Relaxed structures: SrPbBr4

Hydrostatic pressure was applied to SrPbBr4. The atoms and the lattice relaxed at each pressure.

SrPbBr4 (P4/nmm), at 2 GPa, relaxed in r2SCAN+D3(BJ) (VASP):
{"group": "P4/nmm", "origin": 2, "cell": {"a": 5.561, "c": 11.39}, "sites": [["Br", "2b", 0.25, 0.75, 0.5], ["Br", "2c", 0.25, 0.25, 0.3216], ["Br", "4f", 0.25, 0.75, 0.1571], ["Pb", "2c", 0.25, 0.25, 0.0744], ["Sr", "2c", 0.25, 0.25, 0.6321]]}

SrPbBr4 (P4/nmm), at 2 GPa, relaxed in rev-vdW-DF2 (Quantum ESPRESSO):
{"group": "P4/nmm", "origin": 2, "cell": {"a": 5.544, "c": 11.357}, "sites": [["Br", "2b", 0.25, 0.75, 0.5], ["Br", "2c", 0.25, 0.25, 0.3208], ["Br", "4f", 0.25, 0.75, 0.1575], ["Pb", "2c", 0.25, 0.25, 0.0694], ["Sr", "2c", 0.25, 0.25, 0.6337]]}

SrPbBr4 (P4/nmm), at 4 GPa, relaxed in r2SCAN+D3(BJ) (VASP):
{"group": "P4/nmm", "origin": 2, "cell": {"a": 5.464, "c": 11.134}, "sites": [["Br", "2b", 0.25, 0.75, 0.5], ["Br", "2c", 0.25, 0.25, 0.3201], ["Br", "4f", 0.25, 0.75, 0.1571], ["Pb", "2c", 0.25, 0.25, 0.0654], ["Sr", "2c", 0.25, 0.25, 0.6361]]}

SrPbBr4 (P4/nmm), at 4 GPa, relaxed in rev-vdW-DF2 (Quantum ESPRESSO):
{"group": "P4/nmm", "origin": 2, "cell": {"a": 5.444, "c": 11.1}, "sites": [["Br", "2b", 0.25, 0.75, 0.5], ["Br", "2c", 0.25, 0.25, 0.3194], ["Br", "4f", 0.25, 0.75, 0.1575], ["Pb", "2c", 0.25, 0.25, 0.06], ["Sr", "2c", 0.25, 0.25, 0.6374]]}

SrPbBr4 (P4/nmm), at 8 GPa, relaxed in r2SCAN+D3(BJ) (VASP):
{"group": "P4/nmm", "origin": 2, "cell": {"a": 5.323, "c": 10.787}, "sites": [["Br", "2b", 0.25, 0.75, 0.5], ["Br", "2c", 0.25, 0.25, 0.3195], ["Br", "4f", 0.25, 0.75, 0.1579], ["Pb", "2c", 0.25, 0.25, 0.0538], ["Sr", "2c", 0.25, 0.25, 0.6407]]}

SrPbBr4 (P4/nmm), at 8 GPa, relaxed in rev-vdW-DF2 (Quantum ESPRESSO):
{"group": "P4/nmm", "origin": 2, "cell": {"a": 5.301, "c": 10.758}, "sites": [["Br", "2b", 0.25, 0.75, 0.5], ["Br", "2c", 0.25, 0.25, 0.3193], ["Br", "4f", 0.25, 0.75, 0.1585], ["Pb", "2c", 0.25, 0.25, 0.048], ["Sr", "2c", 0.25, 0.25, 0.6417]]}
